Computed properties of Al2SSe2 (P-3m1)

Al2SSe2 was derived from In2SSe2 (C2/m; itself made from In2Se3 by substitution) by replacing In by Al.

How was it computed?
r2SCAN+D3(BJ): meta-GGA DFT (VASP), gave the structure
HSE06+D3(BJ): hybrid DFT (VASP), at the r2SCAN+D3(BJ) geometry
rev-vdW-DF2: plane-wave DFT (VASP), relaxed for itself

Computing times, on virtual CPUs of a shared Intel Xeon server
Method | k-points | One run
r2SCAN+D3(BJ) (VASP) | 12×12×4 | not given
r2SCAN+D3(BJ) (GPAW) | 12×12×4 | 2.1 min on 4 CPUs
rev-vdW-DF2 (VASP) | 12×12×4 | not given
TM (VASP) | 12×12×4 | not given
HSE06+D3(BJ) (VASP) | 7×7×3 | not given
HSE12 (VASP) | 7×7×3 | not given
RPA@r2SCAN (VASP) | n/a | not given
One run is the wall time to compute the 5-atom cell from scratch, at fixed geometry with those k-points, plus any analysis of its bands, orbitals and charges, which differs between methods. The RPA's time for a cell covers about twenty starts of its program, on the primitive cell and several k-meshes, which count as one run.

A machine-learned potential finds that this structure, once disturbed, distorts and gains at least 24 meV per atom. The formation energy's elemental references include the S8 molecule.

Where are the atoms?
The crystal is trigonal (P-3m1). Its primitive cell in fractional coordinates:
a, b, c = 3.594, 3.594, 9.173 Å; α, β, γ = 90°, 90°, 60°
S 0 0 0
Se 0.6667 0.6667 0.3153
Se 0.3333 0.3333 0.6847
Al 0.6667 0.6667 0.8191
Al 0.3333 0.3333 0.1809

Al has 3 S at 2.66 and 3 Se at 2.41 Å.

What is known of its stability?
The RPA's numerical error is about 5 meV per atom in a crystal with a clear gap and 15 in one without, or at times three times that, so it doesn't resolve smaller differences. In RPA@r2SCAN (VASP), at the r2SCAN+D3(BJ) geometry, this crystal's formation energy from the elements is −1.089 eV/atom.

What does the calculation predict?
Band gap (eV): r2SCAN+D3(BJ) gives 0.93, HSE06+D3(BJ) gives 1.30, rev-vdW-DF2 gives 0.46
Formation energy (eV/atom): r2SCAN+D3(BJ) gives −0.991, rev-vdW-DF2 gives −0.905
Volume per atom (Å³): r2SCAN+D3(BJ) gives 20.52, rev-vdW-DF2 gives 20.86
Harmonic-mean electron mass (m_e): r2SCAN+D3(BJ) gives 0.332, rev-vdW-DF2 gives 0.314
Harmonic-mean hole mass (m_e): rev-vdW-DF2 gives 0.37

In r2SCAN+D3(BJ) the gap is indirect; the valence edge is mainly Se p.